Relaxed structures: GaAlN2

The amount of O in GaAlN2 was varied, by putting it in place of one N atom (next to 4 Al) in cells of 32, 16 and 8 atoms. In each cell the atoms and the lattice relaxed.

GaAlN2 (P-4m2), relaxed in MS2 (GPAW):
{"group": "P-4m2", "cell": {"a": 3.163, "c": 8.918}, "sites": [["Al", "2g", 0, 0.5, 0.8805], ["Ga", "2g", 0, 0.5, 0.3693], ["N", "1a", 0, 0, 0], ["N", "1d", 0, 0, 0.5], ["N", "2f", 0.5, 0.5, 0.2369]]}

O substituting for N (next to 4 Al) in GaAlN2 (P-4m2), 6.25% O, relaxed in PBEsol (VASP):
{"group": "I-4m2", "cell": {"a": 6.306, "c": 17.7}, "sites": [["Al", "8i", 0, 0.2489, 0.4394], ["Al", "8i", 0, 0.2578, 0.9375], ["Ga", "8i", 0, 0.2498, 0.1861], ["Ga", "8i", 0, 0.2501, 0.6857], ["N", "2b", 0, 0, 0.5], ["N", "2c", 0, 0.5, 0.25], ["N", "2d", 0, 0.5, 0.75], ["N", "4e", 0, 0, 0.2505], ["N", "4f", 0, 0.5, 0.0004], ["N", "16j", 0.2483, 0.2494, 0.1199], ["O", "2a", 0, 0, 0]]}

O substituting for N (next to 4 Al) in GaAlN2 (P-4m2), 12.5% O, relaxed in PBEsol (VASP):
{"group": "I-42m", "cell": {"a": 4.458, "c": 17.776}, "sites": [["Al", "8i", 0.2438, 0.2438, 0.4381], ["Ga", "8i", 0.2489, 0.2489, 0.1862], ["N", "2b", 0, 0, 0.5], ["N", "4e", 0, 0, 0.2506], ["N", "8h", 0, 0.5, 0.1196], ["O", "2a", 0, 0, 0]]}

O substituting for N (next to 4 Al) in GaAlN2 (P-4m2), 25% O, relaxed in PBEsol (VASP):
8
Lattice="3.1662 0 0 0 3.1662 0 0 0 8.9203" pbc="T T T"
O 0 0 0
Al 1.583 0 1.116
N 1.583 1.583 2.146
Ga 0 1.583 3.327
N 0 0 4.46
Ga 1.583 0 5.593
N 1.583 1.583 6.775
Al 0 1.583 7.804

O substituting for N (next to 4 Al) in GaAlN2 (P-4m2), 25% O, relaxed in MS2 (GPAW):
8
Lattice="3.191 0 0 0 3.191 0 0 0 8.977" pbc="T T T"
O 0 0 0
Al 1.595 0 1.119
N 1.595 1.595 2.107
Ga 0 1.595 3.33
N 0 0 4.489
Ga 1.595 0 5.647
N 1.595 1.595 6.87
Al 0 1.595 7.858
